Relaxed structures: CsRbAuCl

Films of CsRbAuCl with (11-20) faces were cut to different thicknesses. Each has the bulk's composition, and bare surfaces. The in-plane lattice was held at the bulk's, and all atoms relaxed.

CsRbAuCl (R3m), relaxed in r2SCAN+D3(BJ):
{"group": "R3m", "cell": {"a": 4.826, "c": 24.326}, "sites": [["Au", "3a", 0, 0, 0.7585], ["Cl", "3a", 0, 0, 0.2494], ["Cs", "3a", 0, 0, 0.0007], ["Rb", "3a", 0, 0, 0.5095]]}

The (11-20) surface of CsRbAuCl (R3m), 7.2 Å film, relaxed in HSE06:
12
Lattice="8.7702 -0.0095 0 -2.791 8.1164 0 0 0 17.8031" pbc="T T F"
Au 1.785 2.052 6.278
Cs 7.203 4.147 6.409
Cl 4.475 6.145 6.691
Rb 1.901 8.079 6.666
Cs 0.094 0.134 8.902
Cl 5.924 2.075 8.902
Rb 3.183 4.059 8.902
Au 0.213 6.019 8.902
Cl 4.475 6.145 11.112
Rb 1.901 8.079 11.137
Cs 7.203 4.147 11.394
Au 1.785 2.052 11.525

The (11-20) surface of CsRbAuCl (R3m), 7.2 Å film, relaxed in PBEsol:
12
Lattice="8.5274 -0.0001 0 -2.7053 7.8671 0 0 0 17.8031" pbc="T T F"
Au 1.684 2.016 6.427
Cs 7.094 4.002 6.487
Cl 4.366 5.952 6.698
Rb 1.814 7.853 6.701
Cs 0.102 0.105 8.902
Cl 5.762 2.014 8.902
Rb 3.094 3.953 8.902
Au 0.214 5.845 8.902
Cl 4.366 5.952 11.105
Rb 1.814 7.853 11.102
Cs 7.094 4.002 11.316
Au 1.684 2.016 11.377

The (11-20) surface of CsRbAuCl (R3m), 7.2 Å film, relaxed in r2SCAN:
12
Lattice="8.653 -0.0016 0 -2.7465 7.9869 0 0 0 17.8031" pbc="T T F"
Au 1.738 2.051 6.383
Cs 7.182 4.054 6.421
Cl 4.417 6.046 6.671
Rb 1.836 7.97 6.672
Cs 0.101 0.112 8.902
Cl 5.835 2.043 8.902
Rb 3.143 4.015 8.902
Au 0.228 5.924 8.902
Cl 4.417 6.046 11.132
Rb 1.836 7.97 11.131
Au 1.738 2.051 11.421
Cs 7.182 4.054 11.382

The (11-20) surface of CsRbAuCl (R3m), 7.2 Å film, relaxed in r2SCAN+D3(BJ):
12
Lattice="8.5597 -0.0066 0 -2.7215 7.9143 0 0 0 17.8031" pbc="T T F"
Au 1.719 2.048 6.379
Cs 7.106 3.995 6.403
Cl 4.371 5.992 6.661
Rb 1.799 7.894 6.664
Cs 0.107 0.117 8.902
Cl 5.767 2.016 8.902
Rb 3.113 3.983 8.902
Au 0.216 5.854 8.902
Cl 4.371 5.992 11.142
Rb 1.799 7.894 11.139
Au 1.719 2.048 11.424
Cs 7.106 3.995 11.4

The (11-20) surface of CsRbAuCl (R3m), 9.6 Å film, relaxed in HSE06:
16
Lattice="8.7702 -0.0095 0 -2.791 8.1164 0 0 0 20.2047" pbc="T T F"
Au 1.72 2.043 6.275
Cs 7.284 4.145 6.39
Rb 4.679 -0.005 6.624
Cl 4.472 6.116 6.632
Cs 0.015 0.069 8.791
Cl 5.911 2.081 8.765
Rb 3.212 4.063 8.764
Au 0.267 6.092 8.819
Rb 4.607 0.004 11.441
Au 1.663 2.034 11.386
Cs -1.381 4.127 11.413
Cl 4.516 6.139 11.439
Cl 5.867 2.058 13.573
Rb 3.283 4.053 13.581
Cs 8.68 0.087 13.815
Au 0.324 6.101 13.93

The (11-20) surface of CsRbAuCl (R3m), 9.6 Å film, relaxed in PBEsol:
16
Lattice="8.5274 -0.0001 0 -2.7053 7.8671 0 0 0 20.2047" pbc="T T F"
Au 1.646 2.005 6.483
Cs 7.147 4.008 6.512
Rb 4.508 0.007 6.69
Cl 4.362 5.931 6.682
Cs 0.041 0.049 8.849
Cl 5.746 2.008 8.823
Rb 3.118 3.969 8.845
Au 0.254 5.91 8.865
Au 1.606 1.977 11.34
Rb 4.471 0.036 11.36
Cs -1.312 3.982 11.356
Cl 4.393 5.941 11.382
Cl 5.715 1.997 13.523
Rb 3.155 3.94 13.514
Cs 8.5 0.074 13.693
Au 0.293 5.938 13.722

The (11-20) surface of CsRbAuCl (R3m), 9.6 Å film, relaxed in r2SCAN:
16
Lattice="8.653 -0.0016 0 -2.7465 7.9869 0 0 0 20.2047" pbc="T T F"
Au 1.693 2.038 6.429
Cs 7.238 4.063 6.429
Rb 4.576 0.009 6.632
Cl 4.411 6.018 6.637
Cs 0.035 0.047 8.841
Cl 5.817 2.035 8.809
Rb 3.165 4.031 8.841
Au 0.278 6.003 8.843
Rb 4.538 0.038 11.363
Au 1.651 2.009 11.362
Cs -1.339 4.04 11.364
Cl 4.444 6.028 11.396
Cl 5.784 2.024 13.568
Rb 3.203 4.002 13.572
Cs 8.611 0.07 13.776
Au 0.32 6.031 13.776

The (11-20) surface of CsRbAuCl (R3m), 9.6 Å film, relaxed in r2SCAN+D3(BJ):
16
Lattice="8.5597 -0.0066 0 -2.7215 7.9143 0 0 0 20.2047" pbc="T T F"
Au 1.674 2.025 6.443
Cs 7.163 4.015 6.423
Rb 4.522 0.011 6.624
Cl 4.358 5.956 6.63
Cl 5.751 2.01 8.819
Au 0.273 5.947 8.85
Cs 0.034 0.041 8.853
Rb 3.13 3.998 8.86
Rb 4.491 0.04 11.345
Au 1.634 1.99 11.355
Cs -1.327 3.998 11.352
Cl 4.39 5.967 11.386
Cl 5.719 1.999 13.575
Rb 3.161 3.968 13.581
Cs 8.524 0.058 13.782
Au 0.314 5.982 13.761

The (11-20) surface of CsRbAuCl (R3m), 12.0 Å film, relaxed in HSE06:
20
Lattice="8.7702 -0.0095 0 -2.791 8.1164 0 0 0 22.6062" pbc="T T F"
Au 1.731 2.055 6.232
Cs 7.274 4.138 6.352
Cl 4.482 6.128 6.589
Rb 1.878 8.091 6.585
Cs 0.046 0.069 8.773
Cl 5.906 2.051 8.758
Rb 3.207 4.096 8.76
Au 0.248 6.081 8.816
Rb 4.671 0.059 11.303
Au 1.721 2.109 11.303
Cs 7.29 4.044 11.303
Cl 4.475 6.107 11.303
Cs 0.046 0.069 13.833
Cl 5.906 2.051 13.849
Rb 3.207 4.096 13.846
Au 0.248 6.081 13.79
Cl 4.482 6.128 16.017
Rb 1.878 8.091 16.021
Cs 7.274 4.138 16.254
Au 1.731 2.055 16.374

The (11-20) surface of CsRbAuCl (R3m), 12.0 Å film, relaxed in PBEsol:
20
Lattice="8.5274 -0.0001 0 -2.7053 7.8671 0 0 0 22.6062" pbc="T T F"
Au 1.65 2.007 6.468
Cs 7.144 4.007 6.513
Cl 4.373 5.944 6.676
Rb 1.795 7.856 6.694
Cl 5.744 1.991 8.838
Cs 0.063 0.053 8.869
Rb 3.113 3.984 8.852
Au 0.243 5.9 8.907
Rb 4.507 0.073 11.303
Au 1.649 2.047 11.303
Cs 7.148 3.929 11.303
Cl 4.356 5.913 11.303
Cs 0.063 0.053 13.737
Au 0.243 5.9 13.699
Cl 5.744 1.991 13.769
Rb 3.113 3.984 13.754
Cl 4.373 5.944 15.931
Rb 1.795 7.856 15.912
Au 1.65 2.007 16.138
Cs 7.144 4.007 16.094

The (11-20) surface of CsRbAuCl (R3m), 12.0 Å film, relaxed in r2SCAN:
20
Lattice="8.653 -0.0016 0 -2.7465 7.9869 0 0 0 22.6062" pbc="T T F"
Au 1.697 2.038 6.391
Cs 7.237 4.064 6.411
Cl 4.423 6.034 6.61
Rb 1.819 7.976 6.62
Cs 0.057 0.053 8.84
Cl 5.815 2.017 8.8
Rb 3.16 4.045 8.818
Au 0.265 5.993 8.873
Rb 4.572 0.073 11.303
Au 1.702 2.088 11.303
Cs 7.241 3.98 11.303
Cl 4.405 5.999 11.303
Au 0.265 5.993 13.734
Cs 0.057 0.053 13.767
Cl 5.815 2.017 13.806
Rb 3.16 4.045 13.788
Cl 4.423 6.034 15.997
Rb 1.819 7.976 15.986
Au 1.697 2.038 16.215
Cs 7.237 4.064 16.195

The (11-20) surface of CsRbAuCl (R3m), 12.0 Å film, relaxed in r2SCAN+D3(BJ):
20
Lattice="8.5597 -0.0066 0 -2.7215 7.9143 0 0 0 22.6062" pbc="T T F"
Au 1.676 2.023 6.41
Cs 7.163 4.016 6.417
Cl 4.374 5.977 6.613
Rb 1.785 7.9 6.623
Cl 5.746 1.99 8.812
Rb 3.129 4.012 8.836
Cs 0.057 0.052 8.861
Au 0.261 5.934 8.896
Rb 4.52 0.075 11.303
Au 1.686 2.076 11.303
Cs 7.161 3.931 11.303
Cl 4.352 5.94 11.303
Cs 0.057 0.052 13.746
Au 0.261 5.934 13.71
Cl 5.746 1.99 13.794
Rb 3.129 4.012 13.77
Cl 4.374 5.977 15.993
Rb 1.785 7.9 15.983
Au 1.676 2.023 16.196
Cs 7.163 4.016 16.189

The (11-20) surface of CsRbAuCl (R3m), 14.4 Å film, relaxed in HSE06:
24
Lattice="8.7702 -0.0095 0 -2.791 8.1164 0 0 0 25.0078" pbc="T T F"
Au 1.727 2.05 6.198
Cs 7.279 4.137 6.318
Cl 4.478 6.126 6.565
Rb 1.879 8.097 6.553
Cs 0.046 0.067 8.733
Cl 5.909 2.06 8.715
Rb 3.202 4.088 8.723
Au 0.251 6.082 8.769
Rb 4.653 0.084 11.284
Au 1.698 2.097 11.308
Cs 7.333 4.039 11.287
Cl 4.479 6.089 11.281
Cl 5.874 2.031 13.726
Rb 3.258 4.142 13.724
Au 0.303 6.155 13.7
Cs 5.937 8.097 13.721
Au 1.646 2.024 16.239
Rb 4.598 0.029 16.285
Cs -1.35 4.125 16.275
Cl 4.514 6.118 16.293
Cl 5.873 2.068 18.443
Rb 3.274 4.039 18.455
Cs 8.675 0.079 18.689
Au 0.332 6.109 18.809

The (11-20) surface of CsRbAuCl (R3m), 14.4 Å film, relaxed in PBEsol:
24
Lattice="8.5274 -0.0001 0 -2.7053 7.8671 0 0 0 25.0078" pbc="T T F"
Au 1.65 2.004 6.473
Cs 7.143 4.011 6.51
Cl 4.371 5.941 6.69
Rb 1.8 7.858 6.695
Cl 5.749 1.999 8.829
Cs 0.064 0.056 8.87
Rb 3.107 3.973 8.854
Au 0.243 5.902 8.893
Rb 4.496 0.083 11.307
Au 1.634 2.037 11.349
Cs 7.174 3.932 11.323
Cl 4.36 5.901 11.314
Cl 5.713 1.967 13.694
Rb 3.143 4.017 13.701
Au 0.281 5.97 13.658
Cs 5.822 7.865 13.685
Au 1.596 1.968 16.114
Cs -1.289 3.99 16.138
Rb 4.46 0.039 16.153
Cl 4.397 5.933 16.179
Cl 5.723 2.007 18.318
Rb 3.152 3.925 18.313
Cs 8.496 0.077 18.497
Au 0.297 5.937 18.535

The (11-20) surface of CsRbAuCl (R3m), 14.4 Å film, relaxed in r2SCAN:
24
Lattice="8.653 -0.0016 0 -2.7465 7.9869 0 0 0 25.0078" pbc="T T F"
Au 1.696 2.032 6.376
Cs 7.235 4.067 6.388
Cl 4.42 6.029 6.607
Rb 1.825 7.979 6.601
Cs 0.057 0.056 8.823
Cl 5.822 2.026 8.775
Rb 3.154 4.034 8.807
Au 0.266 5.994 8.838
Rb 4.563 0.085 11.281
Au 1.683 2.078 11.333
Cs 7.27 3.987 11.302
Cl 4.408 5.984 11.292
Cl 5.781 1.991 13.715
Rb 3.19 4.079 13.727
Au 0.31 6.071 13.674
Cs 5.897 7.981 13.706
Rb 4.527 0.04 16.201
Au 1.639 2.001 16.17
Cs -1.316 4.049 16.185
Cl 4.448 6.02 16.233
Cl 5.793 2.035 18.401
Rb 3.199 3.986 18.407
Cs 8.608 0.074 18.619
Au 0.322 6.025 18.632

The (11-20) surface of CsRbAuCl (R3m), 14.4 Å film, relaxed in r2SCAN+D3(BJ):
24
Lattice="8.5597 -0.0066 0 -2.7215 7.9143 0 0 0 25.0078" pbc="T T F"
Au 1.674 2.015 6.406
Cs 7.161 4.024 6.404
Cl 4.37 5.971 6.625
Rb 1.795 7.905 6.615
Cl 5.755 2.004 8.797
Rb 3.119 3.996 8.838
Cs 0.059 0.056 8.857
Au 0.261 5.936 8.871
Rb 4.515 0.086 11.278
Cs 7.189 3.941 11.312
Cl 4.351 5.921 11.295
Au 1.668 2.061 11.351
Cl 5.712 1.964 13.713
Rb 3.154 4.043 13.729
Au 0.307 6.018 13.657
Cs 5.828 7.898 13.696
Au 1.621 1.978 16.137
Rb 4.479 0.039 16.17
Cs -1.302 4.013 16.15
Cl 4.395 5.961 16.211
Cl 5.731 2.014 18.382
Rb 3.155 3.947 18.393
Cs 8.522 0.066 18.604
Au 0.314 5.972 18.602
